Relaxed structures: Li5Mg

Films of Li5Mg with (10-10) faces were cut to different thicknesses. Each has the bulk's composition, and bare surfaces. Indices refer to the conventional cell of the ordered crystal (P-62m). On the hexagonal axes of the simpler crystal in which Li and Mg aren't told apart, (10-10) is of the type {11-20}. The in-plane lattice was held at the bulk's, and all atoms relaxed.

Li5Mg (P-62m), relaxed in PBEsol (GPAW):
{"group": "P-62m", "cell": {"a": 5.283, "c": 5.015}, "sites": [["Li", "2d", "1/3", "2/3", 0.5], ["Li", "3f", 0, 0.3341, 0], ["Mg", "1b", 0, 0, 0.5]]}

The (10-10) surface of Li5Mg (P-62m), 4.6 Å film, relaxed in PBEsol (GPAW):
6
Lattice="5.2828 0 0 0 5.0154 0 0 0 16.0573" pbc="T T F"
Li 3.081 0 6.405
Li 0.441 2.508 6.433
Li 0.439 0 8.029
Mg 3.083 2.508 8.029
Li 0.441 2.508 9.624
Li 3.081 0 9.653

The (10-10) surface of Li5Mg (P-62m), 9.1 Å film, relaxed in PBEsol (GPAW):
12
Lattice="5.2828 0 0 0 5.0154 0 0 0 20.6323" pbc="T T F"
Li 3.178 0 6.289
Li 0.277 2.508 6.364
Li 0.669 0 7.983
Mg 2.866 2.508 7.975
Li 3.351 0 9.505
Li 0.224 2.508 9.543
Li 0.71 0 11.127
Li 2.866 2.508 11.089
Li 3.31 0 12.649
Mg 0.225 2.508 12.657
Li 0.537 0 14.343
Li 2.919 2.508 14.269

The (10-10) surface of Li5Mg (P-62m), 13.7 Å film, relaxed in PBEsol (GPAW):
18
Lattice="5.2828 0 0 0 5.0154 0 0 0 25.2072" pbc="T T F"
Li 3.18 0 6.322
Li 0.184 2.508 6.389
Li 0.724 0 7.984
Mg 2.752 2.508 7.996
Li 3.452 0 9.489
Li 0.112 2.508 9.522
Li 0.873 0 11.049
Li 2.757 2.508 11.063
Li 3.52 0 12.604
Mg 0.106 2.508 12.604
Li 2.757 2.508 14.144
Li 0.873 0 14.158
Li 3.452 0 15.718
Li 0.112 2.508 15.685
Li 0.724 0 17.223
Mg 2.752 2.508 17.212
Li 0.184 2.508 18.818
Li 3.18 0 18.886

The (10-10) surface of Li5Mg (P-62m), 18.3 Å film, relaxed in PBEsol (GPAW):
24
Lattice="5.2828 0 0 0 5.0154 0 0 0 29.7822" pbc="T T F"
Li 3.164 0 6.33
Li 0.163 2.508 6.402
Li 0.697 0 7.991
Mg 2.732 2.508 8.002
Li 3.427 0 9.487
Li 0.092 2.508 9.53
Li 0.859 0 11.044
Li 2.729 2.508 11.058
Li 3.534 0 12.592
Mg 0.083 2.508 12.616
Li 0.929 0 14.135
Li 2.722 2.508 14.121
Li 3.57 0 15.647
Li 0.081 2.508 15.661
Li 0.893 0 17.191
Mg 2.724 2.508 17.166
Li 3.501 0 18.738
Li 0.088 2.508 18.724
Li 0.786 0 20.295
Li 2.733 2.508 20.252
Li 3.338 0 21.792
Mg 0.09 2.508 21.78
Li 2.804 2.508 23.38
Li 0.522 0 23.452
